Crystal record: BTeF (P3m1)

BTeF was modelled from BSeF (P3m1) by replacing Se by Te.

Method
r2SCAN+D3(BJ): meta-GGA DFT (VASP), gave the structure
HSE06+D3(BJ): hybrid DFT (VASP), at the r2SCAN+D3(BJ) geometry

Computing times, on virtual CPUs of a shared Intel Xeon server
Method | k-points | One run
r2SCAN+D3(BJ) (VASP) | 11×11×6 | 2 min on 1 CPU
r2SCAN+rVV10 (VASP) | 11×11×6 | 5.6 min on 1 CPU
DD-PBE0 (VASP) | 6×6×3 | 2.2 min on 1 CPU
HSE06+D3(BJ) (VASP) | 5×5×3 | 2 min on 1 CPU
RPA@r2SCAN (VASP) | n/a | 27 min on 8 CPUs
HSE06+BSE (VASP) | 10×10×6 | 6.9 min on 16 CPUs
One run is the wall time to compute the 3-atom cell from scratch, at fixed geometry with those k-points, plus any analysis of its bands, orbitals and charges, which differs between methods. One run of DD-PBE0 (VASP) leaves out the run for its permittivity. Semilocal runs correct the energies, forces and stresses of HSE06+D3(BJ) (VASP) for a coarse k-mesh, and a single run's time leaves them out. The time of a method with +BSE in its name includes its semilocal bands and screening, but not the run whose gap it borrows. The RPA's time for a cell covers about twenty starts of its program, on the primitive cell and several k-meshes, which count as one run.

Spin-orbit coupling is left out of the properties listed below, though the crystal holds Te. For the thermal conductivity, force constants were fitted to randomly displaced supercells, with k-meshes of their own, for the phonons' Boltzmann equation with three-phonon, four-phonon and isotope scattering. The crystal is perfect, ordered and at its 0 K volume, and conduction and scattering by electrons are left out. With r2SCAN or PBEsol, half of about 90 measured crystals came within a fifth and nine in ten within a factor of 2, not counting the softest and most anharmonic, for which no value is given. Where no program gave Born charges under r2SCAN, PBEsol's were used, which in eleven tests changed a value by up to 4%. In about ten layered crystals, r2SCAN with dispersion was typically 40% too high along the layers, and 0.8 to 2.2 times the measured value across them. A learned potential lacks long-range dipole forces, and is typically 10 to 25% from DFT. The HSE06+D3(BJ) k-mesh is coarse, which can put its gap about 0.05 eV off.

Properties
Property | r2SCAN+D3(BJ) | HSE06+D3(BJ)
Band gap (eV) | 2.16 | 2.67
Formation energy (eV/atom) | −1.104 | n/a
Volume per atom (Å³) | 19.63 | n/a
Mean lattice thermal conductivity at 300 K (W/(m K)) | 10.4 | n/a

In r2SCAN+D3(BJ) the gap is indirect; the valence edge is mainly Te p and B p. In Quantum ESPRESSO, rev-vdW-DF2 gives a mean lattice thermal conductivity at 300 K of 8.9 W/(m K) (while in VASP it gives 9.8 W/(m K)). The machine-learned potential PET-MAD-S 1.6+D3(BJ) disagrees on the mean lattice thermal conductivity at 300 K, giving 14.5 W/(m K). Excitons were added by the Bethe-Salpeter equation (HSE06+BSE, in VASP), on r2SCAN bands moved rigidly to the gap of HSE06+D3(BJ). In tests, such excitons' binding energies lay 10 to 90% above those of published calculations. The ions are held still. In a polar crystal their screening weakens the real binding, at times severalfold if it is well under 1 eV. The equation's k-mesh and limited bands can put its refractive index 5% off, or 10% near the absorption edge. HSE06's gap is often 1 to 3 eV too narrow in a wide-gap crystal, and about 1 eV in a thin film, which puts the excitons too low by as much, and an index up to 15% too high. In HSE06+BSE, the lowest direct exciton's binding energy is 0.40 eV, the lowest bright exciton's energy is 2.99 eV and the mean refractive index at 589 nm is 2.96. The binding energy counts from the smallest direct gap, and that exciton is bright.

Stability
At 0 K, r2SCAN+D3(BJ) finds no imaginary vibration at the zone centre. The RPA's numerical error is about 5 meV per atom in a crystal with a clear gap and 15 in one without, or at times three times that, so it doesn't resolve smaller differences. In RPA@r2SCAN (VASP), at the r2SCAN+D3(BJ) geometry, this crystal's formation energy from the elements is −1.092 eV/atom.

Structure
The crystal is trigonal (P3m1). Its primitive cell in fractional coordinates:
a, b, c = 3.608, 3.608, 5.225 Å; α, β, γ = 90°, 90°, 120°
B 0 0 0.9958
F 0 0 0.7366
Te 0.3333 0.6667 0.1909